Relaxed structures: LiGaTe2

In LiGaTe2, every Ga atom was replaced by Al or In. Each began in the structure of LiGaTe2, and the atoms and the lattice relaxed within its symmetry.

LiAlTe2 (I-42d), held on the lattice of LiGaTe2, relaxed in PBEsol (VASP):
{"group": "I-42d", "cell": {"a": 6.319, "c": 11.764}, "sites": [["Al", "4a", 0, 0, 0], ["Li", "4b", 0, 0, 0.5], ["Te", "8d", 0.2356, 0.75, 0.125]]}

LiAlTe2 (I-42d), held on the lattice of LiGaTe2, relaxed in LDA (GPAW):
{"group": "I-42d", "cell": {"a": 6.223, "c": 11.668}, "sites": [["Al", "4a", 0, 0, 0], ["Li", "4b", 0, 0, 0.5], ["Te", "8d", 0.2382, 0.75, 0.125]]}
